Relaxed structures: WFeB2

A uniaxial stress strained WFeB2 along [001]. Positive strain is tensile. Indices refer to the conventional cell of the ordered crystal (Pnma). The atoms and the rest of the lattice relaxed, so that the only stress is the imposed one.

WFeB2 (Pnma), -1% uniaxial strain along [001], relaxed in r2SCAN (VASP):
{"group": "Pnma", "cell": {"a": 5.223, "b": 3.201, "c": 8.701}, "sites": [["B", "4c", 0.027, 0.25, 0.3382], ["B", "4c", 0.1859, 0.25, 0.1595], ["Fe", "4c", 0.1457, 0.25, 0.563], ["W", "4c", 0.14, 0.25, 0.8563]]}

WFeB2 (Pnma), -1% uniaxial strain along [001], relaxed in PBEsol (GPAW):
{"group": "Pnma", "cell": {"a": 5.211, "b": 3.207, "c": 8.663}, "sites": [["B", "4c", 0.0266, 0.25, 0.3369], ["B", "4c", 0.1852, 0.25, 0.1584], ["Fe", "4c", 0.1458, 0.25, 0.5629], ["W", "4c", 0.1401, 0.25, 0.8572]]}

WFeB2 (Pnma), +1% uniaxial strain along [001], relaxed in r2SCAN (VASP):
{"group": "Pnma", "cell": {"a": 5.209, "b": 3.175, "c": 8.877}, "sites": [["B", "4c", 0.0265, 0.25, 0.3398], ["B", "4c", 0.1846, 0.25, 0.1622], ["Fe", "4c", 0.1484, 0.25, 0.5623], ["W", "4c", 0.1414, 0.25, 0.853]]}

WFeB2 (Pnma), +1% uniaxial strain along [001], relaxed in PBEsol (GPAW):
{"group": "Pnma", "cell": {"a": 5.196, "b": 3.181, "c": 8.838}, "sites": [["B", "4c", 0.0261, 0.25, 0.3384], ["B", "4c", 0.1838, 0.25, 0.161], ["Fe", "4c", 0.1487, 0.25, 0.562], ["W", "4c", 0.1419, 0.25, 0.8539]]}

WFeB2 (Pnma), +2% uniaxial strain along [001], relaxed in r2SCAN (VASP):
{"group": "Pnma", "cell": {"a": 5.204, "b": 3.162, "c": 8.965}, "sites": [["B", "4c", 0.0261, 0.25, 0.3406], ["B", "4c", 0.1839, 0.25, 0.1637], ["Fe", "4c", 0.1498, 0.25, 0.5619], ["W", "4c", 0.1421, 0.25, 0.8513]]}

WFeB2 (Pnma), +2% uniaxial strain along [001], relaxed in PBEsol (GPAW):
{"group": "Pnma", "cell": {"a": 5.191, "b": 3.167, "c": 8.925}, "sites": [["B", "4c", 0.0256, 0.25, 0.3392], ["B", "4c", 0.183, 0.25, 0.1625], ["Fe", "4c", 0.1503, 0.25, 0.5616], ["W", "4c", 0.1428, 0.25, 0.8521]]}

WFeB2 (Pnma), +2% uniaxial strain along [001], other dimensions held, relaxed in r2SCAN (VASP):
{"group": "Pnma", "cell": {"a": 5.216, "b": 3.188, "c": 8.965}, "sites": [["B", "4c", 0.0263, 0.25, 0.3407], ["B", "4c", 0.184, 0.25, 0.1631], ["Fe", "4c", 0.1491, 0.25, 0.5623], ["W", "4c", 0.1421, 0.25, 0.8515]]}

WFeB2 (Pnma), +2% uniaxial strain along [001], other dimensions held, relaxed in PBEsol (GPAW):
{"group": "Pnma", "cell": {"a": 5.204, "b": 3.194, "c": 8.925}, "sites": [["B", "4c", 0.0258, 0.25, 0.3392], ["B", "4c", 0.1832, 0.25, 0.1618], ["Fe", "4c", 0.1495, 0.25, 0.5619], ["W", "4c", 0.1427, 0.25, 0.8524]]}
